Relaxed structures: Cu2CdO4

The amount of Se in Cu2CdO4 was varied, by putting it in place of one O atom in cells of 28 and 14 atoms. In each cell the atoms and the lattice relaxed.

Cu2CdO4 (I41/a), relaxed in HSE06 (our DFT code):
{"group": "I4_1/a", "origin": 2, "cell": {"a": 5.686, "c": 9.269}, "sites": [["Cd", "4a", 0, 0.25, 0.125], ["Cu", "8d", 0, 0, 0.5], ["O", "16f", 0.1391, 0.4754, 0.3238]]}

Cu2CdO4 (I41/a), relaxed in SG4 (VASP):
{"group": "I4_1/a", "origin": 2, "cell": {"a": 5.646, "c": 9.381}, "sites": [["Cd", "4a", 0, 0.25, 0.125], ["Cu", "8d", 0, 0, 0.5], ["O", "16f", 0.1435, 0.4697, 0.3251]]}

Cu2CdO4 (I41/a), relaxed in LDA (CP2K):
{"group": "I4_1/a", "origin": 2, "cell": {"a": 5.59, "c": 9.338}, "sites": [["Cd", "4a", 0, 0.25, 0.125], ["Cu", "8d", 0, 0, 0.5], ["O", "16f", 0.1436, 0.4681, 0.3252]]}

Se substituting for O in Cu2CdO4 (I41/a), 6.25% Se, relaxed in HSE06 (our DFT code):
28
Lattice="5.8084 -0.0475 -0.0476 -0.0476 5.8383 0.0176 -0.081 0.0305 9.3924" pbc="T T T"
Cd 3.163 2.968 -0.003
O 4.18 0.761 0.458
O 1.61 4.934 0.484
Cu 0.021 4.385 1.195
Cu 5.661 1.408 1.313
O 4.254 3.688 1.844
O 1.465 2.065 1.976
Cd 2.833 -0.005 2.353
O 0.788 4.508 2.834
O 4.769 1.275 2.933
Cu 4.24 2.921 3.517
Cu 1.353 2.912 3.563
O 3.642 4.527 4.165
O 1.937 1.327 4.257
Cd 5.747 -0.016 4.605
O 4.301 2.205 5.179
O 1.243 3.769 5.168
Cu 2.845 4.365 5.824
Cu 2.799 1.425 5.863
O 1.32 0.616 6.519
O 4.395 5.071 6.52
Cd 5.589 3.12 6.776
O 3.637 1.549 7.471
O 2.148 4.091 7.468
Cu 4.29 0.013 8.18
Cu 1.422 5.623 8.16
Se 0.81 1.789 8.808
O 4.951 4.303 8.88

Se substituting for O in Cu2CdO4 (I41/a), 6.25% Se, relaxed in PBEsol (our DFT code):
28
Lattice="5.7278 -0.0097 -0.046 -0.0097 5.7458 0.0172 -0.076 0.0284 9.5139" pbc="T T T"
Cd 3.147 2.953 0.01
O 4.091 0.808 0.456
O 1.651 4.82 0.461
Cu 0.048 4.318 1.212
Cu 5.59 1.398 1.343
O 4.177 3.72 1.9
O 1.494 1.989 2.005
Cd 2.787 5.733 2.396
O 4.682 1.245 2.942
O 0.837 4.471 2.851
Cu 1.362 2.87 3.6
Cu 4.206 2.898 3.565
O 1.899 1.275 4.334
O 3.663 4.511 4.256
Cd 5.656 0.028 4.678
O 4.316 2.117 5.214
O 1.223 3.767 5.198
Cu 2.775 1.431 5.945
Cu 2.832 4.317 5.896
O 4.39 4.992 6.625
O 1.245 0.732 6.657
Cd 5.569 3.05 6.839
O 3.65 1.611 7.548
O 2.082 4 7.524
Cu 4.234 0.047 8.289
Cu 1.43 5.544 8.263
Se 0.82 1.797 8.968
O 4.9 4.234 9.013

Se substituting for O in Cu2CdO4 (I41/a), 6.25% Se, relaxed in r2SCAN (our DFT code):
28
Lattice="5.7517 -0.0157 -0.0461 -0.0156 5.7804 0.0178 -0.0767 0.0296 9.5126" pbc="T T T"
Cd 3.148 2.968 0.009
O 4.109 0.8 0.464
O 1.644 4.853 0.462
Cu 0.042 4.348 1.211
Cu 5.609 1.408 1.339
O 4.202 3.722 1.896
O 1.482 2.017 2.013
Cd 2.793 5.773 2.399
O 4.715 1.266 2.946
O 0.826 4.492 2.853
Cu 1.363 2.89 3.603
Cu 4.222 2.917 3.566
O 1.923 1.297 4.326
O 3.661 4.527 4.251
Cd 5.686 0.022 4.674
O 4.32 2.152 5.22
O 1.235 3.77 5.206
Cu 2.79 1.432 5.939
Cu 2.84 4.342 5.898
O 1.28 0.672 6.626
O 4.393 5.032 6.626
Cd 5.58 3.08 6.851
O 3.645 1.602 7.549
O 2.108 4.032 7.533
Cu 4.244 0.046 8.291
Cu 1.435 5.571 8.258
Se 0.813 1.786 8.957
O 4.914 4.272 9.012

Se substituting for O in Cu2CdO4 (I41/a), 6.25% Se, relaxed in SG4 (VASP):
28
Lattice="5.7404 -0.0065 -0.0418 -0.0065 5.7576 0.0172 -0.0693 0.0285 9.5389" pbc="T T T"
Cd 3.159 2.955 0.014
O 4.104 0.802 0.467
O 1.666 4.83 0.466
Cu 0.055 4.322 1.212
Cu 5.608 1.404 1.353
O 4.19 3.726 1.905
O 1.509 2.006 1.997
Cd 2.799 5.748 2.404
O 0.836 4.486 2.861
O 4.703 1.25 2.958
Cu 1.37 2.879 3.607
Cu 4.22 2.908 3.578
O 1.912 1.276 4.343
O 3.67 4.526 4.266
Cd 5.671 0.033 4.698
O 4.327 2.129 5.235
O 1.227 3.773 5.213
Cu 2.841 4.327 5.912
Cu 2.781 1.439 5.965
O 4.402 5.016 6.639
O 1.242 0.741 6.681
Cd 5.583 3.062 6.867
O 2.094 4 7.547
O 3.656 1.621 7.578
Cu 4.252 0.049 8.314
Cu 1.44 5.55 8.287
Se 0.826 1.796 8.991
O 4.935 4.239 9.029

Se substituting for O in Cu2CdO4 (I41/a), 6.25% Se, relaxed in LDA (CP2K):
28
Lattice="5.6842 -0.0027 -0.0427 -0.0027 5.6987 0.0164 -0.0702 0.0269 9.5042" pbc="T T T"
Cd 3.118 2.93 0.025
O 4.052 0.802 0.464
O 1.656 4.783 0.461
Cu 0.053 4.286 1.211
Cu 5.554 1.388 1.345
O 4.141 3.701 1.903
O 1.503 1.981 1.994
Cd 2.777 5.689 2.398
O 0.833 4.449 2.85
O 4.659 1.231 2.943
Cu 1.362 2.849 3.592
Cu 4.182 2.881 3.563
O 1.898 1.255 4.325
O 3.643 4.49 4.256
Cd 5.616 0.039 4.684
O 4.3 2.1 5.209
O 1.212 3.739 5.187
Cu 2.76 1.42 5.939
Cu 2.817 4.286 5.891
O 1.227 0.724 6.648
O 4.369 4.965 6.62
Cd 5.534 3.029 6.83
O 3.624 1.615 7.546
O 2.072 3.95 7.513
Cu 4.202 0.051 8.287
Cu 1.425 5.492 8.252
Se 0.81 1.784 8.956
O 4.88 4.194 9.004

Se substituting for O in Cu2CdO4 (I41/a), 12.5% Se, relaxed in HSE06 (our DFT code):
14
Lattice="-5.9719 0.1089 0.1173 0.1101 -6.0711 -0.0161 2.8291 2.9972 4.6681" pbc="T T T"
O -1.577 -5.208 0.529
O -4.441 -0.651 0.622
Cu 0.028 -1.546 1.191
Cu -0.057 -4.554 1.323
O -1.423 -2.474 1.817
O -4.428 -3.767 2.059
Cd -3.234 0.396 2.212
O 0.817 -1.471 2.818
O -0.939 1.26 2.994
Cu -1.477 -3.181 3.521
Cu 1.42 -3.046 3.558
Se -2.158 -1.136 4.124
O 2.007 1.447 4.233
Cd 0.207 0.038 4.617

Se substituting for O in Cu2CdO4 (I41/a), 12.5% Se, relaxed in PBEsol (our DFT code):
14
Lattice="-5.8368 0.0279 0.1166 0.0279 -5.9057 -0.0261 2.8078 2.9608 4.7751" pbc="T T T"
O -1.652 -5.017 0.491
O -4.253 -0.837 0.57
Cu 0.021 -1.488 1.223
Cu -0.123 -4.45 1.348
O -1.505 -2.267 1.927
O -4.35 -3.756 2.105
Cd -3.129 0.237 2.222
O 0.851 -1.327 2.84
O -0.983 1.142 2.983
Cu -1.486 -3.124 3.589
Cu 1.363 -2.919 3.623
Se -2.107 -1.098 4.283
O 1.972 1.403 4.362
Cd 0.174 0.113 4.772

Se substituting for O in Cu2CdO4 (I41/a), 12.5% Se, relaxed in r2SCAN (our DFT code):
14
Lattice="-5.8775 0.0516 0.1162 0.0517 -5.9693 -0.0239 2.8155 2.9796 4.7613" pbc="T T T"
O -1.639 -5.084 0.505
O -4.291 -0.803 0.578
Cu 0.031 -1.508 1.214
Cu -0.109 -4.485 1.341
O -1.46 -2.369 1.891
O -4.382 -3.76 2.109
Cd -3.171 0.292 2.237
O 0.84 -1.364 2.839
O -0.963 1.182 2.99
Cu -1.474 -3.155 3.579
Cu 1.374 -2.954 3.62
Se -2.126 -1.126 4.249
O 1.982 1.433 4.343
Cd 0.171 0.107 4.755

Se substituting for O in Cu2CdO4 (I41/a), 12.5% Se, relaxed in SG4 (VASP):
14
Lattice="-5.8407 0.018 0.1086 0.0179 -5.9092 -0.0292 2.8213 2.9698 4.796" pbc="T T T"
O -1.66 -5.026 0.488
O -4.249 -0.851 0.566
Cu 0.021 -1.49 1.225
Cu -0.129 -4.452 1.351
O -1.518 -2.259 1.936
O -4.353 -3.749 2.089
Cd -3.13 0.231 2.23
O 0.846 -1.316 2.852
O -0.978 1.131 2.993
Cu -1.49 -3.132 3.598
Cu 1.369 -2.914 3.631
Se -2.106 -1.103 4.296
O 1.995 1.403 4.369
Cd 0.179 0.117 4.798

Se substituting for O in Cu2CdO4 (I41/a), 12.5% Se, relaxed in LDA (CP2K):
14
Lattice="-5.7813 0.001 0.1094 0.0009 -5.8395 -0.022 2.8004 2.9375 4.7835" pbc="T T T"
O -1.667 -4.96 0.488
O -4.197 -0.869 0.556
Cu 0.018 -1.467 1.229
Cu -0.14 -4.404 1.353
O -1.512 -2.232 1.941
O -4.314 -3.732 2.103
Cd -3.085 0.196 2.21
O 0.844 -1.288 2.844
O -0.969 1.101 2.974
Cu -1.486 -3.104 3.593
Cu 1.344 -2.879 3.631
Se -2.097 -1.088 4.296
O 1.974 1.383 4.373
Cd 0.163 0.124 4.798
